Tetragonal ZrAl2 from first principles

This crystal was built from ZrIn2 (I41/amd) by replacing In by Al.

Structure relaxed by r2SCAN in the program VASP. Relaxed separately: the machine-learned potential PET-OMat-S.

Computing times, on virtual CPUs of a shared Intel Xeon server
Method | k-points | One run
r2SCAN (VASP) | 8×8×8 | 3.9 min on 2 CPUs
PET-OMat-S | n/a | under 1 s on 1 CPU
One run is the wall time to compute the 12-atom cell from scratch, at fixed geometry with those k-points, plus any analysis of its bands, orbitals and charges, which differs between methods.

The density of states is a broadened average over interpolated bands, and can be 20% or more from the value at the Fermi level itself.

Property | Method and value
Formation energy (eV/atom) | r2SCAN gives −0.566, PET-OMat-S gives −0.523
Volume per atom (Å³) | r2SCAN gives 17.91, PET-OMat-S gives 18.12
Bulk modulus (GPa) | PET-OMat-S gives 101
Density of states within 0.4 eV of E_F (states/eV per atom) | r2SCAN gives 0.31

It has no band gap in r2SCAN, and the states at the Fermi level are mainly Zr d.

A sample of this composition has been made, with a cell that fits P63/mmc (Gießelmann et al., 2025).

At 0 K, PET-OMat-S finds no imaginary vibration in a supercell of 48 atoms.

The crystal is tetragonal (I41/amd). Its primitive cell in POSCAR format:
ZrAl2
1.0
0 -4.1072 0
-4.1072 0 0
2.0536 -2.0536 -12.742
Zr Al
4 8
Direct
0.9235 0.0765 0.1531
0.8265 0.6735 0.3469
0.6735 0.8265 0.6531
0.0765 0.9235 0.8469
0.7499 0.2501 0.5001
0.0001 0.4999 0.9999
0.4999 0.0001 0.0001
0.2501 0.7499 0.4999
0.4142 0.5858 0.1716
0.3358 0.1642 0.3284
0.1642 0.3358 0.6716
0.5858 0.4142 0.8284